Relaxed structures: Ir2Co

Films of Ir2Co were cut with (001) or (100) faces. Each has the bulk's composition, and bare surfaces. Indices refer to the conventional cell of the ordered crystal (C2/m). On the hexagonal axes of the simpler crystal in which Co and Ir aren't told apart, (001) is of the type {10-11} and (100) is of the type {10-12}. The in-plane lattice was held at the bulk's, and all atoms relaxed.

The (001) surface of Ir2Co (C2/m), 12.0 Å film, spin-polarized, relaxed in r2SCAN:
12
Lattice="2.6917 0 0 -1.3459 4.8479 0 0 0 23.4386" pbc="T T F"
Ir 0 4.126 6.509
Co 0 1.45 6.808
Ir 1.346 2.92 8.472
Ir 1.346 0.362 8.843
Co 0 1.848 10.563
Ir 1.346 4.063 10.902
Ir 1.346 0.764 12.536
Co 0 2.979 12.876
Ir 1.346 4.465 14.596
Ir 1.346 1.906 14.966
Co 0 3.377 16.631
Ir 0 0.7 16.93

The (001) surface of Ir2Co (C2/m), 12.0 Å film, spin-polarized, relaxed in PBEsol:
12
Lattice="2.679 0 0 -1.3395 4.812 0 0 0 23.4386" pbc="T T F"
Ir 0 4.066 6.567
Co 0 1.389 6.884
Ir 1.34 2.871 8.504
Ir 1.34 0.344 8.897
Co 0 1.819 10.564
Ir 1.34 4.001 10.925
Ir 1.34 0.79 12.514
Co 0 2.972 12.875
Ir 1.34 4.447 14.542
Ir 1.34 1.92 14.934
Co 0 3.402 16.555
Ir 0 0.725 16.871

The (100) surface of Ir2Co (C2/m), 9.3 Å film, spin-polarized, relaxed in r2SCAN:
12
Lattice="2.6917 0 0 0 6.2926 0 0 0 21.1762" pbc="T T F"
Ir 0 1.464 6.568
Ir 0 5.201 7.037
Co 1.346 3.147 7.875
Co 1.346 0.622 8.504
Ir 0 4.831 9.534
Ir 0 2.257 10.056
Ir 1.346 0.296 11.121
Ir 1.346 4.015 11.642
Co 0 1.931 12.673
Co 0 5.699 13.301
Ir 1.346 3.644 14.139
Ir 1.346 1.089 14.609

The (100) surface of Ir2Co (C2/m), 9.3 Å film, spin-polarized, relaxed in PBEsol:
12
Lattice="2.679 0 0 0 6.2285 0 0 0 21.1762" pbc="T T F"
Ir 0 1.475 6.622
Ir 0 5.184 7.054
Co 1.34 3.146 7.905
Co 1.34 0.627 8.543
Ir 0 4.809 9.539
Ir 0 2.237 10.027
Ir 1.34 0.29 11.149
Ir 1.34 3.947 11.637
Co 0 1.9 12.633
Co 0 5.61 13.271
Ir 1.34 3.572 14.122
Ir 1.34 1.052 14.555
